Relaxed structures: Mn2CoGe

Shear strain was applied to Mn2CoGe between [110] and [001]. The strain is the decrease of the right angle between them, in hundredths of a radian. Only the atoms relaxed in the strained cells.

Mn2CoGe (F-43m), +1.5% shear strain between [110] and [001], spin-polarized, relaxed in r2SCAN (doubtful: the run may have ended in a false, metastable or unconverged electronic or spin state):
{"group": "Cm", "cell": {"a": 7.237, "b": 4.208, "c": 4.208, "beta": 124.69}, "sites": [["Co", "2a", 0.0001, 0.5, 0.5013], ["Ge", "2a", 0.2499, 0, 0.7471], ["Mn", "2a", 0.2501, 0.5, 0.2529], ["Mn", "2a", 0.5, 0.5, 0.9988]]}

Mn2CoGe (F-43m), +1.5% shear strain between [110] and [001], spin-polarized, relaxed in PBEsol (doubtful):
{"group": "Cm", "cell": {"a": 6.868, "b": 3.993, "c": 3.994, "beta": 124.69}, "sites": [["Co", "2a", 0, 0.5, 0.5004], ["Ge", "2a", 0.25, 0, 0.7496], ["Mn", "2a", 0.25, 0.5, 0.2491], ["Mn", "2a", 0.5, 0.5, 0.0009]]}

Mn2CoGe (F-43m), +3% shear strain between [110] and [001], spin-polarized, relaxed in r2SCAN (doubtful: the run may have ended in a false, metastable or unconverged electronic or spin state):
{"group": "Cm", "cell": {"a": 7.185, "b": 4.208, "c": 4.208, "beta": 124.11}, "sites": [["Co", "2a", 0.0003, 0.5, 0.5027], ["Ge", "2a", 0.2496, 0, 0.7439], ["Mn", "2a", 0.2503, 0.5, 0.2558], ["Mn", "2a", 0.4999, 0.5, 0.9976]]}

Mn2CoGe (F-43m), +3% shear strain between [110] and [001], spin-polarized, relaxed in PBEsol (doubtful):
{"group": "Cm", "cell": {"a": 6.819, "b": 3.993, "c": 3.994, "beta": 124.11}, "sites": [["Co", "2a", 0.0001, 0.5, 0.5008], ["Ge", "2a", 0.2499, 0, 0.7492], ["Mn", "2a", 0.25, 0.5, 0.2482], ["Mn", "2a", 0.5, 0.5, 0.0017]]}

Mn2CoGe (F-43m), +4.5% shear strain between [110] and [001], spin-polarized, relaxed in r2SCAN (doubtful: the run may have ended in a false, metastable or unconverged electronic or spin state):
{"group": "Cm", "cell": {"a": 7.134, "b": 4.208, "c": 4.209, "beta": 123.54}, "sites": [["Co", "2a", 0.0008, 0.5, 0.5047], ["Ge", "2a", 0.2489, 0, 0.7402], ["Mn", "2a", 0.2506, 0.5, 0.2589], ["Mn", "2a", 0.4997, 0.5, 0.9962]]}

Mn2CoGe (F-43m), +4.5% shear strain between [110] and [001], spin-polarized, relaxed in PBEsol (doubtful):
{"group": "Cm", "cell": {"a": 6.77, "b": 3.993, "c": 3.994, "beta": 123.54}, "sites": [["Co", "2a", 0.0001, 0.5, 0.5012], ["Ge", "2a", 0.2498, 0, 0.7488], ["Mn", "2a", 0.25, 0.5, 0.2474], ["Mn", "2a", 0.5, 0.5, 0.0026]]}

Mn2CoGe (F-43m), +4.5% shear strain between [110] and [001], spin-polarized, relaxed in r2SCAN+rVV10 (doubtful: the run may have ended in a false, metastable or unconverged electronic or spin state):
{"group": "Cm", "cell": {"a": 7.099, "b": 4.187, "c": 4.188, "beta": 123.54}, "sites": [["Co", "2a", 0.4992, 0, 0.4954], ["Ge", "2a", 0.2511, 0.5, 0.2594], ["Mn", "2a", 0.0003, 0, 0.0038], ["Mn", "2a", 0.2494, 0, 0.7413]]}

Mn2CoGe (F-43m), +4.5% shear strain between [110] and [001], spin-polarized, relaxed in HSE06 (doubtful: the run may have ended in a false, metastable or unconverged electronic or spin state):
{"group": "Cm", "cell": {"a": 7.176, "b": 4.233, "c": 4.234, "beta": 123.54}, "sites": [["Co", "2a", 0.0011, 0.5, 0.5056], ["Ge", "2a", 0.2486, 0, 0.739], ["Mn", "2a", 0.2507, 0.5, 0.2591], ["Mn", "2a", 0.4996, 0.5, 0.9963]]}
